Relaxed structures: Ti2SiGe

Biaxial strain was applied to Ti2SiGe in the (001) plane. Positive strain is tensile. Indices refer to the conventional cell of the ordered crystal (Pmmm). The atoms and the rest of the lattice relaxed, so that the only stress is the imposed one.

Ti2SiGe (Pmmm), -1.5% biaxial strain in the (001) plane, relaxed in PBEsol (GPAW):
{"group": "Pmmm", "cell": {"a": 3.576, "b": 3.715, "c": 4.427}, "sites": [["Ge", "1f", 0.5, 0.5, 0], ["Si", "1g", 0, 0.5, 0.5], ["Ti", "1a", 0, 0, 0], ["Ti", "1d", 0.5, 0, 0.5]]}

Ti2SiGe (Pmmm), -0.75% biaxial strain in the (001) plane, relaxed in PBEsol (GPAW):
{"group": "Pmmm", "cell": {"a": 3.604, "b": 3.743, "c": 4.385}, "sites": [["Ge", "1f", 0.5, 0.5, 0], ["Si", "1g", 0, 0.5, 0.5], ["Ti", "1a", 0, 0, 0], ["Ti", "1d", 0.5, 0, 0.5]]}

Ti2SiGe (Pmmm), +0.75% biaxial strain in the (001) plane, relaxed in PBEsol (GPAW):
{"group": "Pmmm", "cell": {"a": 3.658, "b": 3.8, "c": 4.307}, "sites": [["Ge", "1f", 0.5, 0.5, 0], ["Si", "1g", 0, 0.5, 0.5], ["Ti", "1a", 0, 0, 0], ["Ti", "1d", 0.5, 0, 0.5]]}

Ti2SiGe (Pmmm), +1.5% biaxial strain in the (001) plane, relaxed in PBEsol (GPAW):
{"group": "Pmmm", "cell": {"a": 3.685, "b": 3.828, "c": 4.262}, "sites": [["Ge", "1f", 0.5, 0.5, 0], ["Si", "1g", 0, 0.5, 0.5], ["Ti", "1a", 0, 0, 0], ["Ti", "1d", 0.5, 0, 0.5]]}

Ti2SiGe (Pmmm), +1.5% biaxial strain in the (001) plane, other dimensions held, relaxed in PBEsol (GPAW):
{"group": "Pmmm", "cell": {"a": 3.685, "b": 3.828, "c": 4.346}, "sites": [["Ge", "1f", 0.5, 0.5, 0], ["Si", "1g", 0, 0.5, 0.5], ["Ti", "1a", 0, 0, 0], ["Ti", "1d", 0.5, 0, 0.5]]}
